Relaxed structures: BiSI

Films of BiSI with (010) faces were cut to different thicknesses. Each has the bulk's composition, and bare surfaces. The in-plane lattice was held at the bulk's, and all atoms relaxed.

BiSI (Pnma), relaxed in PBE (VASP):
{"group": "Pnma", "cell": {"a": 8.837, "b": 4.196, "c": 11.353}, "sites": [["Bi", "4c", 0.1066, 0.75, 0.123], ["I", "4c", 0.0333, 0.75, 0.6906], ["S", "4c", 0.1638, 0.25, 0.9689]]}

BiSI (Pnma), relaxed in PBEsol (SIESTA) (doubtful: it relaxed to a cell whose proportions differ from the given one's by over 8%):
{"group": "Pnma", "cell": {"a": 8.483, "b": 4.191, "c": 10.123}, "sites": [["Bi", "4c", 0.1397, 0.75, 0.124], ["I", "4c", 0.005, 0.75, 0.6664], ["S", "4c", 0.1621, 0.25, 0.9458]]}

The (010) surface of BiSI (Pnma), 4.2 Å film, relaxed in PBE (VASP):
12
Lattice="11.347 0 0 0 8.838 0 0 0 15.0794" pbc="T T F"
S 11.105 0.17 5.741
S 5.916 4.589 5.741
I 3.766 0.925 6.986
I 1.907 5.344 6.986
Bi 6.342 2.754 7.484
Bi 10.679 7.173 7.484
Bi 0.669 1.665 7.595
Bi 5.005 6.084 7.595
I 9.44 3.494 8.093
I 7.581 7.913 8.093
S 5.432 4.249 9.338
S 0.242 8.668 9.338

The (010) surface of BiSI (Pnma), 6.2 Å film, relaxed in PBE (VASP):
18
Lattice="11.347 0 0 0 8.838 0 0 0 17.1588" pbc="T T F"
S 11.038 1.538 6.52
I 2.443 3.806 6.548
S 5.983 5.957 6.52
I 3.231 8.225 6.548
Bi 6.894 3.726 6.642
Bi 10.127 8.145 6.642
Bi 1.635 1.237 8.579
S 5.314 3.026 8.579
I 9.244 4.244 8.579
Bi 4.039 5.656 8.579
S 0.359 7.445 8.579
I 7.777 8.663 8.579
Bi 6.894 3.726 10.517
Bi 10.127 8.145 10.517
S 11.038 1.538 10.639
I 2.443 3.806 10.611
S 5.983 5.957 10.639
I 3.231 8.225 10.611

The (010) surface of BiSI (Pnma), 6.2 Å film, relaxed in PBEsol (SIESTA):
18
Lattice="10.1205 0 0 0 8.4826 0 0 0 17.1588" pbc="T T F"
S 9.606 1.35 6.353
S 5.574 5.591 6.353
Bi 6.362 3.28 6.64
I 1.894 4.013 6.562
Bi 8.818 7.522 6.64
I 3.166 8.254 6.562
Bi 1.326 1.358 8.579
S 4.629 2.886 8.579
I 8.633 4.046 8.579
Bi 3.734 5.599 8.579
S 0.431 7.128 8.579
I 6.548 8.287 8.579
Bi 6.362 3.28 10.518
Bi 8.818 7.522 10.518
I 1.894 4.013 10.597
I 3.166 8.254 10.597
S 9.606 1.35 10.806
S 5.574 5.591 10.806

The (010) surface of BiSI (Pnma), 8.3 Å film, relaxed in PBE (VASP):
24
Lattice="11.347 0 0 0 8.838 0 0 0 19.2381" pbc="T T F"
S 11.026 0.818 6.182
S 5.994 5.237 6.182
I 2.104 3.562 6.583
I 3.569 7.981 6.583
Bi 7.056 3.043 6.899
Bi 9.964 7.462 6.899
Bi 1.407 0.735 8.103
Bi 4.266 5.154 8.103
I 9.29 4.245 8.395
I 7.731 8.664 8.395
S 5.424 2.765 8.829
S 0.249 7.184 8.829
S 11.098 1.654 10.409
S 5.923 6.073 10.409
I 3.616 0.174 10.843
I 2.058 4.593 10.843
Bi 7.081 3.684 11.135
Bi 9.94 8.103 11.135
Bi 1.383 1.376 12.339
Bi 4.291 5.795 12.339
I 7.778 0.857 12.656
I 9.243 5.276 12.656
S 5.353 3.601 13.056
S 0.321 8.02 13.056

The (010) surface of BiSI (Pnma), 8.3 Å film, relaxed in PBEsol (SIESTA):
24
Lattice="10.1205 0 0 0 8.4826 0 0 0 19.2381" pbc="T T F"
S 9.51 1.036 6.186
S 5.67 5.277 6.186
I 1.729 3.97 6.341
I 3.332 8.211 6.341
Bi 6.431 2.928 6.944
Bi 8.75 7.17 6.944
Bi 1.233 1.141 8.051
Bi 3.827 5.382 8.051
S 4.562 2.831 8.714
I 8.482 4.159 8.71
S 0.498 7.073 8.714
I 6.699 8.4 8.71
I 3.422 0.082 10.528
S 9.623 1.41 10.524
I 1.639 4.323 10.528
S 5.558 5.651 10.524
Bi 6.293 3.1 11.187
Bi 8.888 7.342 11.187
Bi 1.37 1.313 12.294
Bi 3.69 5.554 12.294
I 6.789 0.271 12.897
I 8.392 4.512 12.897
S 4.45 3.206 13.053
S 0.61 7.447 13.053
